Relaxed structures: NiWO4

A uniaxial stress strained NiWO4 along [100]. Positive strain is tensile. The atoms and the rest of the lattice relaxed, so that the only stress is the imposed one.

NiWO4 (P2/c), +1% uniaxial strain along [100], spin-polarized, not the ground state, relaxed in r2SCAN:
{"group": "P2/c", "cell": {"a": 4.628, "b": 5.639, "c": 4.892, "beta": 90.12}, "sites": [["Ni", "2f", 0.5, 0.3428, 0.75], ["O", "4g", 0.2192, 0.1091, 0.5691], ["O", "4g", 0.2589, 0.3784, 0.0955], ["W", "2e", 0, 0.1812, 0.25]]}

NiWO4 (P2/c), +1% uniaxial strain along [100], spin-polarized, not the ground state, relaxed in PBEsol:
{"group": "P2/c", "cell": {"a": 4.575, "b": 5.602, "c": 4.883, "beta": 90.1}, "sites": [["Ni", "2f", 0.5, 0.3467, 0.75], ["O", "4g", 0.2221, 0.1103, 0.5722], ["O", "4g", 0.2619, 0.3798, 0.093], ["W", "2e", 0, 0.1789, 0.25]]}

NiWO4 (P2/c), +2% uniaxial strain along [100], spin-polarized, not the ground state, relaxed in r2SCAN:
{"group": "P2/c", "cell": {"a": 4.674, "b": 5.618, "c": 4.882, "beta": 90.09}, "sites": [["Ni", "2f", 0.5, 0.3421, 0.75], ["O", "4g", 0.2175, 0.1093, 0.5692], ["O", "4g", 0.2588, 0.3788, 0.0957], ["W", "2e", 0, 0.1822, 0.25]]}

NiWO4 (P2/c), +2% uniaxial strain along [100], spin-polarized, not the ground state, relaxed in PBEsol:
{"group": "P2/c", "cell": {"a": 4.621, "b": 5.58, "c": 4.872, "beta": 90.06}, "sites": [["Ni", "2f", 0.5, 0.3461, 0.75], ["O", "4g", 0.2204, 0.1106, 0.5722], ["O", "4g", 0.2619, 0.3801, 0.0932], ["W", "2e", 0, 0.18, 0.25]]}

NiWO4 (P2/c), +3% uniaxial strain along [100], spin-polarized, not the ground state, relaxed in r2SCAN:
{"group": "P2/c", "cell": {"a": 4.72, "b": 5.597, "c": 4.871, "beta": 90.06}, "sites": [["Ni", "2f", 0.5, 0.3414, 0.75], ["O", "4g", 0.2158, 0.1096, 0.5693], ["O", "4g", 0.2586, 0.3791, 0.096], ["W", "2e", 0, 0.1832, 0.25]]}

NiWO4 (P2/c), +3% uniaxial strain along [100], spin-polarized, not the ground state, relaxed in PBEsol:
{"group": "P2/c", "cell": {"a": 4.666, "b": 5.558, "c": 4.862, "beta": 90.03}, "sites": [["Ni", "2f", 0.5, 0.3455, 0.75], ["O", "4g", 0.2186, 0.1109, 0.5723], ["O", "4g", 0.2618, 0.3804, 0.0934], ["W", "2e", 0, 0.1811, 0.25]]}

NiWO4 (P2/c), +3% uniaxial strain along [100], other dimensions held, spin-polarized, not the ground state, relaxed in r2SCAN:
{"group": "P2/c", "cell": {"a": 4.72, "b": 5.661, "c": 4.903, "beta": 90.16}, "sites": [["Ni", "2f", 0.5, 0.3422, 0.75], ["O", "4g", 0.2151, 0.1097, 0.5688], ["O", "4g", 0.2581, 0.377, 0.0972], ["W", "2e", 0, 0.1822, 0.25]]}

NiWO4 (P2/c), +3% uniaxial strain along [100], other dimensions held, spin-polarized, not the ground state, relaxed in PBEsol:
{"group": "P2/c", "cell": {"a": 4.666, "b": 5.624, "c": 4.893, "beta": 90.13}, "sites": [["Ni", "2f", 0.5, 0.3465, 0.75], ["O", "4g", 0.2177, 0.1109, 0.5717], ["O", "4g", 0.2612, 0.3783, 0.0948], ["W", "2e", 0, 0.1801, 0.25]]}
